Relaxed structures: CoPd

The amount of Fe in CoPd was varied, by putting it in place of one Co atom (site 1 of 4) in cells of 32 and 8 atoms. In each cell the atoms and the lattice relaxed.

CoPd (P3m1), spin-polarized, relaxed in PBEsol (VASP):
{"group": "P3m1", "cell": {"a": 2.645, "c": 16.791}, "sites": [["Co", "1a", 0, 0, 0.1847], ["Co", "1a", 0, 0, 0.4342], ["Co", "1a", 0, 0, 0.9327], ["Co", "1c", "2/3", "1/3", 0.8234], ["Pd", "1a", 0, 0, 0.6986], ["Pd", "1c", "2/3", "1/3", 0.0592], ["Pd", "1c", "2/3", "1/3", 0.3094], ["Pd", "1c", "2/3", "1/3", 0.5577]]}

Fe substituting for Co (site 1 of 4) in CoPd (P3m1), 6.25% Fe, spin-polarized, relaxed in PBEsol (VASP):
{"group": "P3m1", "cell": {"a": 5.293, "c": 16.804}, "sites": [["Co", "1a", 0, 0, 0.4343], ["Co", "1a", 0, 0, 0.9325], ["Co", "1b", "1/3", "2/3", 0.8232], ["Co", "3d", 0.001, 0.5005, 0.1846], ["Co", "3d", 0.0014, 0.5007, 0.9323], ["Co", "3d", 0.0026, 0.5013, 0.4345], ["Co", "3d", 0.3332, 0.1666, 0.8234], ["Fe", "1a", 0, 0, 0.1846], ["Pd", "1a", 0, 0, 0.6987], ["Pd", "1b", "1/3", "2/3", 0.0593], ["Pd", "1b", "1/3", "2/3", 0.309], ["Pd", "1b", "1/3", "2/3", 0.5583], ["Pd", "3d", 0.3334, 0.1667, 0.5578], ["Pd", "3d", 0.3342, 0.1671, 0.31], ["Pd", "3d", 0.3342, 0.1671, 0.0587], ["Pd", "3d", 0.5, 0.0001, 0.6987]]}

Fe substituting for Co (site 1 of 4) in CoPd (P3m1), 25% Fe, spin-polarized, relaxed in PBEsol (VASP):
8
Lattice="2.6516 0 0 -1.3258 2.2963 0 0 0 16.862" pbc="T T T"
Pd 0 1.531 0.972
Fe 1.326 0.765 3.11
Pd 0 1.531 5.244
Co 1.326 0.765 7.352
Pd 0 1.531 9.419
Pd 1.326 0.765 11.782
Co 0 1.531 13.871
Co 1.326 0.765 15.7
